Crystal record: Cu4C4N4Se3S (Cm)

This crystal was derived from CuCNS (P63mc) by replacing 75% of the S by Se in an ordered pattern.

Method
VASP relaxed the cell in HSE06, with PBE PAW potentials (C, N, S, Cu, Se), a 520 eV cutoff, Gaussian smearing of 0.02 eV, 25% exact exchange screened at 0.2 1/Å, and energies, forces and stresses corrected to twice the k-points along each axis by r2SCAN's change. A copy was also relaxed with r2SCAN (VASP).

Computing times, on virtual CPUs of a shared AMD EPYC server
Method | k-points | One run
HSE06 (VASP) | 3×3×3 | 17 min on 16 CPUs
r2SCAN (VASP) | 6×6×6 | 8.4 min on 16 CPUs
One run is the wall time to compute the 16-atom cell from scratch, at fixed geometry with those k-points, plus any analysis of its bands, orbitals and charges, which differs between methods. Semilocal runs correct the energies, forces and stresses of HSE06 (VASP) for a coarse k-mesh, and a single run's time leaves them out.

The formation energy's elemental references include diamond-cubic C and the S8 molecule. The HSE06 k-mesh is coarse, which can put its gap about 0.1 eV off.

Structure
The crystal is monoclinic, Cm (No. 8), with a = 23.360 Å, b = 4.048 Å, c = 7.021 Å, β = 107.4°. Its sites are C 2a (0.1358, 0, 0.465), 2a (0.6382, 0, 0.977), 2a (0.8883, 0, 0.558), 2a (0.3910, 0, 0.054); N 2a (0.0838, 0, 0.407), 2a (0.5862, 0, 0.930), 2a (0.8363, 0, 0.508), 2a (0.3389, 0, 0.001); Se 2a (0.2174, 0, 0.551), 2a (0.7198, 0, 0.053), 2a (0.9698, 0, 0.635); S 2a (0.4654, 0, 0.133); Cu 2a (0.9971, 0, 0.313), 2a (0.4996, 0, 0.849), 2a (0.7501, 0, 0.418), 2a (0.2523, 0, 0.918).

Stability
At 0 K, the machine-learned potential PET-OMAD-S finds no imaginary vibration in a supercell of 64 atoms. In HSE06 it is unstable against its elements.

Properties
Method | Band gap (eV) | Formation energy (eV/atom) | Volume per atom (Å³)
HSE06 | 3.13 | 0.164 | 19.79
r2SCAN | 2.17 | 0.182 | 18.88

In HSE06 the gap is direct in this ordered cell; the valence edge is mainly Cu d and Se p.